Relaxed structures: H2FeSO5

In H2FeSO5, one O atom in 20 (4-fold site) was replaced by N, F or Cl. All runs used one cell of 36 atoms, in which the atoms and the lattice relaxed.

H2FeSO5 (C2/c), spin-polarized, relaxed in LDA (VASP):
{"group": "C2/c", "cell": {"a": 6.662, "b": 7.755, "c": 7.332, "beta": 116.5}, "sites": [["Fe", "4b", 0, 0.5, 0], ["H", "8f", 0.1402, 0.2884, 0.2953], ["O", "4e", 0, 0.3626, 0.25], ["O", "8f", 0.113, 0.2736, 0.6584], ["O", "8f", 0.1706, 0.0536, 0.9089], ["S", "4e", 0, 0.1603, 0.75]]}

N substituting for O (4-fold site) in H2FeSO5 (C2/c), 1 in 20, spin-polarized, relaxed in LDA (VASP):
36
Lattice="-6.6116 0 0.162 0.0056 -3.9232 6.3311 0.0056 3.9232 6.3311" pbc="T T T"
O -5.241 0.137 1.177
H -0.035 -0.457 1.382
S -4.173 -0.726 1.74
O -0.775 -1.063 1.76
H -1.555 -0.484 2.067
O -3.066 0.137 2.254
O -4.718 -1.525 2.863
Fe -6.501 -1.934 3.526
O -1.687 -2.303 3.912
O -5.129 1.697 3.872
O -0.201 -0.016 4.108
H -1.675 0.319 4.501
O -2.475 0.877 4.809
S -5.781 0.864 4.89
H -3.276 0.319 5.117
O -4.749 -0.016 5.51
O -3.264 -2.303 5.706
O -6.433 1.697 5.908
Fe -5.061 -1.934 6.254
Fe -1.717 1.968 6.401
O -0.232 -1.525 6.755
O -3.604 2.304 7.045
O -1.884 0.137 7.364
H -3.395 -0.484 7.551
O -4.175 -1.063 7.858
S -0.778 -0.726 7.878
H -4.916 -0.457 8.236
O -6.321 0.137 8.603
O -1.341 -1.62 8.904
Fe -3.228 -1.955 9.548
O -3.362 -0.1 10.325
H -5.034 0.333 10.814
S -2.47 0.751 11.14
N -5.775 0.934 11.221
H -6.517 0.333 11.628
O -1.577 -0.1 11.956

F substituting for O (4-fold site) in H2FeSO5 (C2/c), 1 in 20, spin-polarized, relaxed in LDA (VASP):
36
Lattice="-6.5003 0 0.2946 -0.1396 -3.961 6.3182 -0.1396 3.961 6.3182" pbc="T T T"
O -5.004 0.061 1.012
H -0.047 0.083 1.222
O -0.861 -0.448 1.505
S -4.087 -0.86 1.756
H -1.638 0.078 1.884
O -3.131 0.005 2.505
O -5.286 1.355 3.902
O -0.394 -0.36 4.191
H -1.819 0.462 4.5
O -2.542 1.074 4.849
S -5.792 0.5 4.996
H -3.266 0.462 5.199
O -4.691 -0.36 5.507
O -2.934 -2.463 6.014
O -6.299 1.355 6.09
Fe -1.519 1.932 6.659
Fe -4.724 -1.963 6.962
O -0.208 -1.687 7.023
O -3.479 2.262 7.133
O -1.953 0.005 7.193
H -3.447 0.078 7.814
S -0.998 -0.86 7.942
O -4.224 -0.448 8.193
H -5.037 0.083 8.476
O -1.745 -1.699 8.883
O -6.581 0.061 8.981
O -5.016 2.274 8.993
Fe -0.5 1.998 9.054
Fe -3.705 -2.029 9.357
O -2.29 1.498 10.003
O -3.829 -0.22 10.83
H -4.853 0.211 11.056
S -2.682 0.727 11.167
H -0.511 0.211 11.278
F -5.932 0.807 11.315
O -1.535 -0.22 11.504

Cl substituting for O (4-fold site) in H2FeSO5 (C2/c), 1 in 20, spin-polarized, relaxed in LDA (VASP):
36
Lattice="-6.7772 0 0.1435 0.0279 -3.9338 6.6382 0.0279 3.9338 6.6382" pbc="T T T"
O -5.213 0.166 1.129
H -0.052 -0.121 1.293
O -0.835 -0.698 1.572
S -4.193 -0.767 1.688
H -1.639 -0.169 1.901
O -3.149 0.059 2.387
Fe -3.449 1.856 3.266
O -5.273 1.537 4.078
O -0.185 -0.169 4.332
H -1.753 0.355 4.711
O -2.52 0.928 5.032
Cl -5.909 -2.942 5.104
S -5.909 0.69 5.104
H -3.288 0.355 5.354
O -4.856 -0.169 5.733
O -3.089 -2.418 6.117
O -6.546 1.537 6.131
Fe -1.592 1.856 6.799
Fe -4.981 -1.873 6.996
O -3.5 2.41 7.257
O -0.182 -1.667 7.426
O -1.892 0.059 7.678
H -3.402 -0.169 8.164
S -0.848 -0.767 8.377
O -4.206 -0.698 8.493
H -4.989 -0.121 8.772
O -6.606 0.166 9.079
O -4.831 2.267 9.277
O -1.513 -1.524 9.446
Fe -0.032 2.061 9.707
O -1.924 1.516 10.586
O -3.521 -0.255 11.129
H -4.516 0.07 11.328
S -2.493 0.757 11.671
H -0.469 0.07 12.013
O -1.464 -0.255 12.212
